Relaxed structures: LuNiAl2

Films of LuNiAl2 with (001) faces were cut to different thicknesses. Each has the bulk's composition, and bare surfaces. The in-plane lattice was held at the bulk's, and all atoms relaxed.

The (001) surface of LuNiAl2 (Cmcm), 6.8 Å film, relaxed in r2SCAN:
8
Lattice="5.3142 0.0116 0 -1.5233 3.7126 0 0 0 19.0506" pbc="T T F"
Al 3.076 1.262 6.594
Lu 0.503 0.206 7.745
Ni 1.764 2.893 7.724
Al 3.157 1.295 9.222
Al 0.634 2.429 9.829
Ni 2.026 0.831 11.327
Lu 3.288 3.518 11.305
Al 0.714 2.462 12.457

The (001) surface of LuNiAl2 (Cmcm), 6.8 Å film, relaxed in PBEsol:
8
Lattice="5.2709 0 0 -1.5189 3.702 0 0 0 19.0506" pbc="T T F"
Al 3.072 1.261 6.584
Lu 0.506 0.208 7.744
Ni 1.743 2.878 7.732
Al 3.148 1.292 9.222
Al 0.604 2.41 9.828
Ni 2.009 0.824 11.319
Lu 3.246 3.494 11.307
Al 0.68 2.441 12.467

The (001) surface of LuNiAl2 (Cmcm), 6.8 Å film, relaxed in r2SCAN+rVV10:
8
Lattice="5.2944 0.0071 0 -1.5207 3.7063 0 0 0 19.0506" pbc="T T F"
Al 3.071 1.26 6.591
Ni 1.755 2.885 7.727
Lu 0.505 0.207 7.751
Al 3.148 1.292 9.22
Al 0.626 2.422 9.831
Ni 2.018 0.828 11.324
Lu 3.269 3.506 11.3
Al 0.702 2.453 12.46

The (001) surface of LuNiAl2 (Cmcm), 10.2 Å film, relaxed in r2SCAN:
12
Lattice="5.3142 0.0116 0 -1.5233 3.7126 0 0 0 22.434" pbc="T T F"
Al 3.138 1.288 6.575
Ni 1.833 2.921 7.742
Lu 0.577 0.237 7.796
Al 3.158 1.296 9.176
Al 0.655 2.437 9.858
Ni 1.973 0.809 11.217
Lu 3.248 3.502 11.217
Al 0.655 2.437 12.576
Al 3.158 1.296 13.258
Lu 0.577 0.237 14.638
Ni 1.833 2.921 14.692
Al 3.138 1.288 15.859

The (001) surface of LuNiAl2 (Cmcm), 10.2 Å film, relaxed in PBEsol:
12
Lattice="5.2709 0 0 -1.5189 3.702 0 0 0 22.434" pbc="T T F"
Al 3.153 1.294 6.578
Lu 0.585 0.24 7.79
Ni 1.804 2.903 7.76
Al 3.141 1.289 9.187
Al 0.604 2.411 9.859
Ni 1.937 0.795 11.217
Lu 3.192 3.472 11.217
Al 0.604 2.411 12.575
Al 3.141 1.289 13.247
Lu 0.585 0.24 14.644
Ni 1.804 2.903 14.674
Al 3.153 1.294 15.856

The (001) surface of LuNiAl2 (Cmcm), 10.2 Å film, relaxed in r2SCAN+rVV10:
12
Lattice="5.2944 0.0071 0 -1.5207 3.7063 0 0 0 22.434" pbc="T T F"
Al 3.132 1.285 6.578
Ni 1.822 2.913 7.749
Lu 0.577 0.237 7.804
Al 3.15 1.292 9.18
Al 0.642 2.429 9.861
Ni 1.962 0.805 11.217
Lu 3.228 3.49 11.217
Al 0.642 2.429 12.573
Al 3.15 1.292 13.254
Lu 0.577 0.237 14.63
Ni 1.822 2.913 14.685
Al 3.132 1.285 15.856

The (001) surface of LuNiAl2 (Cmcm), 16.9 Å film, relaxed in r2SCAN:
20
Lattice="5.3142 0.0116 0 -1.5233 3.7126 0 0 0 29.2008" pbc="T T F"
Al 3.13 1.284 6.578
Ni 1.835 2.922 7.735
Lu 0.566 0.232 7.793
Al 3.149 1.292 9.182
Al 0.647 2.434 9.858
Ni 1.955 0.802 11.205
Lu 3.235 3.496 11.226
Al 0.65 2.436 12.546
Al 3.162 1.297 13.274
Lu 0.588 0.241 14.6
Ni 1.859 2.932 14.6
Al 3.162 1.297 15.927
Al 0.65 2.436 16.654
Ni 1.955 0.802 17.995
Lu 3.235 3.496 17.975
Al 0.647 2.434 19.343
Al 3.149 1.292 20.018
Lu 0.566 0.232 21.408
Ni 1.835 2.922 21.466
Al 3.13 1.284 22.623

The (001) surface of LuNiAl2 (Cmcm), 16.9 Å film, relaxed in PBEsol:
20
Lattice="5.2709 0 0 -1.5189 3.702 0 0 0 29.2008" pbc="T T F"
Al 3.147 1.291 6.581
Lu 0.581 0.238 7.791
Ni 1.81 2.905 7.755
Al 3.14 1.288 9.195
Al 0.604 2.41 9.863
Ni 1.93 0.792 11.21
Lu 3.186 3.47 11.229
Al 0.611 2.413 12.553
Al 3.145 1.29 13.271
Lu 0.579 0.238 14.6
Ni 1.826 2.912 14.6
Al 3.145 1.29 15.93
Al 0.611 2.413 16.647
Ni 1.93 0.792 17.991
Lu 3.186 3.47 17.972
Al 0.604 2.41 19.338
Al 3.14 1.288 20.006
Lu 0.581 0.238 21.409
Ni 1.81 2.905 21.446
Al 3.147 1.291 22.62

The (001) surface of LuNiAl2 (Cmcm), 16.9 Å film, relaxed in r2SCAN+rVV10:
20
Lattice="5.2944 0.0071 0 -1.5207 3.7063 0 0 0 29.2008" pbc="T T F"
Al 3.126 1.282 6.589
Ni 1.825 2.914 7.749
Lu 0.568 0.233 7.81
Al 3.142 1.289 9.194
Al 0.635 2.426 9.869
Ni 1.945 0.798 11.213
Lu 3.215 3.484 11.235
Al 0.638 2.427 12.553
Al 3.154 1.294 13.276
Lu 0.587 0.241 14.6
Ni 1.849 2.924 14.6
Al 3.154 1.294 15.925
Al 0.638 2.427 16.648
Ni 1.945 0.798 17.988
Lu 3.215 3.484 17.966
Al 0.635 2.426 19.331
Al 3.142 1.289 20.007
Lu 0.568 0.233 21.391
Ni 1.825 2.914 21.451
Al 3.126 1.282 22.612
